Relaxed structures: ScTlS2

Biaxial strain was applied to ScTlS2 in the (10-10) plane. Positive strain is tensile. Indices refer to the conventional cell of the ordered crystal (P63/mmc). The atoms and the rest of the lattice relaxed, so that the only stress is the imposed one.

ScTlS2 (P63/mmc), relaxed in LDA (GPAW):
{"group": "P6_3/mmc", "cell": {"a": 3.678, "c": 14.551}, "sites": [["S", "4f", "1/3", "2/3", 0.5971], ["Sc", "2a", 0, 0, 0], ["Tl", "2c", "1/3", "2/3", 0.25]]}

ScTlS2 (P63/mmc), -2% biaxial strain in the (10-10) plane, relaxed in r2SCAN (our DFT code):
{"group": "Cmcm", "cell": {"a": 3.71, "b": 6.647, "c": 14.66}, "sites": [["S", "8f", 0, 0.3316, 0.0956], ["Sc", "4a", 0, 0, 0], ["Tl", "4c", 0, 0.338, 0.75]]}

ScTlS2 (P63/mmc), -2% biaxial strain in the (10-10) plane, relaxed in PBEsol (our DFT code):
{"group": "Cmcm", "cell": {"a": 3.654, "b": 6.554, "c": 14.44}, "sites": [["S", "8f", 0, 0.3311, 0.0971], ["Sc", "4a", 0, 0, 0], ["Tl", "4c", 0, 0.3388, 0.75]]}

ScTlS2 (P63/mmc), -2% biaxial strain in the (10-10) plane, relaxed in LDA (CP2K):
{"group": "Cmcm", "cell": {"a": 3.611, "b": 6.48, "c": 14.34}, "sites": [["S", "8f", 0, 0.331, 0.0972], ["Sc", "4a", 0, 0, 0], ["Tl", "4c", 0, 0.3394, 0.75]]}

ScTlS2 (P63/mmc), -1% biaxial strain in the (10-10) plane, relaxed in r2SCAN (our DFT code):
{"group": "Cmcm", "cell": {"a": 3.748, "b": 6.601, "c": 14.81}, "sites": [["S", "8f", 0, 0.3325, 0.0951], ["Sc", "4a", 0, 0, 0], ["Tl", "4c", 0, 0.3356, 0.75]]}

ScTlS2 (P63/mmc), -1% biaxial strain in the (10-10) plane, relaxed in PBEsol (our DFT code):
{"group": "Cmcm", "cell": {"a": 3.691, "b": 6.504, "c": 14.588}, "sites": [["S", "8f", 0, 0.3322, 0.0966], ["Sc", "4a", 0, 0, 0], ["Tl", "4c", 0, 0.3359, 0.75]]}

ScTlS2 (P63/mmc), -1% biaxial strain in the (10-10) plane, relaxed in LDA (CP2K):
{"group": "Cmcm", "cell": {"a": 3.648, "b": 6.429, "c": 14.486}, "sites": [["S", "8f", 0, 0.3322, 0.0967], ["Sc", "4a", 0, 0, 0], ["Tl", "4c", 0, 0.3362, 0.75]]}

ScTlS2 (P63/mmc), +1% biaxial strain in the (10-10) plane, relaxed in r2SCAN (our DFT code):
{"group": "Cmcm", "cell": {"a": 3.823, "b": 6.516, "c": 15.109}, "sites": [["S", "8f", 0, 0.3341, 0.0939], ["Sc", "4a", 0, 0, 0], ["Tl", "4c", 0, 0.3315, 0.75]]}

ScTlS2 (P63/mmc), +1% biaxial strain in the (10-10) plane, relaxed in PBEsol (our DFT code):
{"group": "Cmcm", "cell": {"a": 3.766, "b": 6.414, "c": 14.882}, "sites": [["S", "8f", 0, 0.3344, 0.0955], ["Sc", "4a", 0, 0, 0], ["Tl", "4c", 0, 0.3311, 0.75]]}

ScTlS2 (P63/mmc), +1% biaxial strain in the (10-10) plane, relaxed in LDA (CP2K):
{"group": "Cmcm", "cell": {"a": 3.721, "b": 6.336, "c": 14.779}, "sites": [["S", "8f", 0, 0.3345, 0.0956], ["Sc", "4a", 0, 0, 0], ["Tl", "4c", 0, 0.3308, 0.75]]}

ScTlS2 (P63/mmc), +2% biaxial strain in the (10-10) plane, relaxed in r2SCAN (our DFT code):
{"group": "Cmcm", "cell": {"a": 3.861, "b": 6.476, "c": 15.259}, "sites": [["S", "8f", 0, 0.3349, 0.0933], ["Sc", "4a", 0, 0, 0], ["Tl", "4c", 0, 0.3302, 0.75]]}

ScTlS2 (P63/mmc), +2% biaxial strain in the (10-10) plane, relaxed in PBEsol (our DFT code):
{"group": "Cmcm", "cell": {"a": 3.803, "b": 6.372, "c": 15.03}, "sites": [["S", "8f", 0, 0.3354, 0.095], ["Sc", "4a", 0, 0, 0], ["Tl", "4c", 0, 0.3293, 0.75]]}

ScTlS2 (P63/mmc), +2% biaxial strain in the (10-10) plane, relaxed in LDA (GPAW):
{"group": "Cmcm", "cell": {"a": 3.752, "b": 6.282, "c": 14.842}, "sites": [["S", "8f", 0, 0.3356, 0.096], ["Sc", "4a", 0, 0, 0], ["Tl", "4c", 0, 0.329, 0.75]]}

ScTlS2 (P63/mmc), +2% biaxial strain in the (10-10) plane, other dimensions held, relaxed in r2SCAN (our DFT code):
{"group": "Cmcm", "cell": {"a": 3.861, "b": 6.557, "c": 15.259}, "sites": [["S", "8f", 0, 0.3342, 0.0929], ["Sc", "4a", 0, 0, 0], ["Tl", "4c", 0, 0.3316, 0.75]]}

ScTlS2 (P63/mmc), +2% biaxial strain in the (10-10) plane, other dimensions held, relaxed in PBEsol (our DFT code):
{"group": "Cmcm", "cell": {"a": 3.803, "b": 6.458, "c": 15.03}, "sites": [["S", "8f", 0, 0.3345, 0.0945], ["Sc", "4a", 0, 0, 0], ["Tl", "4c", 0, 0.3313, 0.75]]}

ScTlS2 (P63/mmc), +2% biaxial strain in the (10-10) plane, other dimensions held, relaxed in LDA (CP2K):
{"group": "Cmcm", "cell": {"a": 3.758, "b": 6.382, "c": 14.925}, "sites": [["S", "8f", 0, 0.3346, 0.0945], ["Sc", "4a", 0, 0, 0], ["Tl", "4c", 0, 0.331, 0.75]]}
